Relaxed structures: Cd2Mn3Te5

In Cd2Mn3Te5, one Mn atom in 9 (site 3 of 3) was replaced by Cr, In or Bi. All runs used one cell of 30 atoms, in which the atoms and the lattice relaxed.

Cd2Mn3Te5 (Cm), spin-polarized, not the ground state, relaxed in PBEsol:
{"group": "Cm", "cell": {"a": 7.802, "b": 4.505, "c": 18.344, "beta": 98.17}, "sites": [["Cd", "2a", 0.0008, 0, 0.0023], ["Cd", "2a", 0.1999, 0, 0.6004], ["Mn", "2a", 0.0995, 0.5, 0.7981], ["Mn", "2a", 0.299, 0.5, 0.396], ["Mn", "2a", 0.4003, 0, 0.2013], ["Te", "2a", 0.0521, 0, 0.1568], ["Te", "2a", 0.1485, 0.5, 0.9457], ["Te", "2a", 0.2517, 0, 0.7549], ["Te", "2a", 0.3477, 0.5, 0.5438], ["Te", "2a", 0.4506, 0, 0.3508]]}

Cr substituting for Mn (site 3 of 3) in Cd2Mn3Te5 (Cm), 1 in 9, spin-polarized, not the ground state, relaxed in PBEsol:
30
Lattice="6.7477 -3.8958 0.0001 6.7497 3.8993 0.0001 -2.249 1.2985 18.093" pbc="T T T"
Te 2.249 -1.299 0.988
Te 6.748 -1.297 0.988
Te 4.499 2.6 1.009
Mn 6.749 -1.296 3.665
Cr 4.496 2.602 3.697
Mn 8.998 2.6 3.665
Te 4.5 -2.578 4.413
Te 2.233 1.289 4.413
Te 6.764 1.292 4.413
Cd 4.499 -2.591 7.209
Cd 2.245 1.296 7.209
Cd 6.755 1.297 7.209
Te 4.5 0.007 8.249
Te 6.746 3.895 8.249
Te 9.005 -0.002 8.25
Mn 4.497 0.003 10.921
Mn 8.997 0.003 10.922
Mn 6.747 3.9 10.921
Te 2.248 -1.297 11.742
Te 6.747 -1.297 11.742
Te 4.499 2.6 11.743
Mn 6.751 -1.298 14.454
Mn 4.5 2.599 14.455
Mn 9.001 2.599 14.454
Te 4.502 -2.599 15.257
Te 2.253 1.298 15.257
Te 6.751 1.3 15.256
Cd 2.249 1.319 18.072
Cd 6.765 1.292 18.071
Cd 11.231 1.293 18.072

In substituting for Mn (site 3 of 3) in Cd2Mn3Te5 (Cm), 1 in 9, spin-polarized, not the ground state, relaxed in PBEsol:
30
Lattice="6.7792 -3.914 -0.0025 6.7784 3.9126 -0.0013 -2.2649 1.3076 18.1905" pbc="T T T"
Te 4.521 2.607 0.885
Te 2.26 -1.306 0.963
Te 6.78 -1.305 0.962
Mn 2.258 -1.304 3.635
Mn 6.777 -1.304 3.634
In 4.517 2.609 3.766
Te 4.518 -2.424 4.502
Te 2.098 1.213 4.504
Te 6.937 1.213 4.502
Cd 4.52 -2.597 7.315
Cd 2.249 1.298 7.316
Cd 6.79 1.297 7.315
Te 4.519 0.012 8.316
Te 9.05 -0.007 8.315
Te 6.767 3.906 8.316
Mn 4.515 0.006 11.009
Mn 9.036 0 11.008
Mn 6.77 3.913 11.009
Te 2.255 -1.302 11.797
Te 6.774 -1.303 11.796
Te 4.513 2.612 11.808
Mn 2.254 -1.3 14.514
Mn 6.772 -1.303 14.512
Mn 4.515 2.611 14.524
Te 4.513 -2.604 15.302
Te 2.252 1.307 15.303
Te 6.774 1.306 15.302
Cd 4.541 -2.592 18.105
Cd 2.255 1.277 18.106
Cd 6.751 1.32 18.105

Bi substituting for Mn (site 3 of 3) in Cd2Mn3Te5 (Cm), 1 in 9, spin-polarized, not the ground state, relaxed in PBEsol:
30
Lattice="6.7068 -3.8722 0.0335 6.7603 3.9648 0.0168 -2.1678 1.2516 18.2763" pbc="T T T"
Te 4.494 2.651 0.76
Te 6.825 -1.247 1.047
Te 9.035 2.58 1.047
Bi 10.328 -0.718 3.622
Mn 7.11 -1.098 3.726
Mn 9.048 2.259 3.726
Te 6.666 1.397 4.48
Te 1.976 0.851 4.645
Te 4.74 -2.106 4.662
Cd 6.806 1.316 7.25
Cd 4.577 -2.584 7.433
Cd 2.308 1.231 7.416
Te 9.054 0.018 8.321
Te 4.602 0.025 8.44
Te 6.821 3.87 8.44
Mn 9.017 0.039 11.016
Mn 4.557 0.017 11.114
Mn 6.806 3.913 11.114
Te 6.808 -1.307 11.901
Te 4.532 2.629 11.9
Te 9.078 2.626 11.901
Mn 2.325 -1.32 14.597
Mn 6.794 -1.323 14.614
Mn 4.514 2.639 14.608
Te 6.795 1.322 15.28
Te 4.555 -2.613 15.481
Te 2.322 1.265 15.464
Cd 6.769 1.337 18.049
Cd 2.345 1.18 18.288
Cd -2.068 1.282 18.272
